Crystal record: BaSrZrTaO6 (F-43m)

BaSrZrTaO6 was built from Ba2ZrTaO6 (Fm-3m) by replacing 50% of the Ba by Sr in an ordered pattern.

How was it computed?
We optimised the atoms and lattice with plane-wave r2SCAN in our DFT code, keeping the symmetry. We then ran RPA@r2SCAN (VASP) on the result. For comparison we relaxed it with the machine-learned potential MACE-MPA-0.

Computing times, on virtual CPUs of a shared AMD EPYC server
Method | k-points | One run
r2SCAN (our DFT code) | 6×6×6 | 31 s on 1 CPU
r2SCAN (VASP) | 6×6×6 | not given
r2SCAN+D3(BJ)-ATM (our DFT code) | 6×6×6 | 22 s on 1 CPU
HSE06 (our DFT code) | 6×6×6 | 67 s on 4 CPUs
RPA@r2SCAN (VASP) | n/a | not given
MACE-MPA-0 | n/a | under 1 s on 1 CPU
One run is the wall time to compute the 10-atom cell from scratch, at fixed geometry with those k-points, plus any analysis of its bands, orbitals and charges, which differs between methods. The RPA's time for a cell covers about twenty starts of its program, on the primitive cell and several k-meshes, which count as one run.

The RPA's numerical error is about 5 meV per atom in a crystal with a clear gap and 15 in one without, or at times three times that, so it doesn't resolve smaller differences. The density of states is a broadened average over interpolated bands, and can be 20% or more from the value at the Fermi level itself.

Where are the atoms?
The crystal is cubic (F-43m). Its primitive cell in POSCAR format:
BaSrZrTaO6
1.0
0 4.1201 4.1201
4.1201 0 4.1201
4.1201 4.1201 0
O Zr Sr Ba Ta
6 1 1 1 1
Direct
0.7442 0.2558 0.2558
0.2558 0.7442 0.7442
0.2558 0.7442 0.2558
0.7442 0.2558 0.7442
0.2558 0.2558 0.7442
0.7442 0.7442 0.2558
0 0 0
0.25 0.25 0.25
0.75 0.75 0.75
0.5 0.5 0.5

What does the calculation predict?
Property | r2SCAN | RPA@r2SCAN | MACE-MPA-0
Formation energy (eV/atom) | −3.353 | −3.312 | −3.187
Volume per atom (Å³) | 13.99 | n/a | 14.38
Bulk modulus (GPa) | 179 | n/a | 152
Density of states within 0.4 eV of E_F (states/eV per atom) | 0.19 | n/a | n/a

It has no band gap in r2SCAN, and the states at the Fermi level are mainly Ta d and Zr d. It has none in HSE06 either.

What is known of its stability?
At 0 K, PBEsol in our DFT code finds it unstable, with imaginary vibration at the zone centre (down to 68i cm⁻¹), though local-orbital PBEsol in the program CP2K finds no imaginary vibration at the zone centre.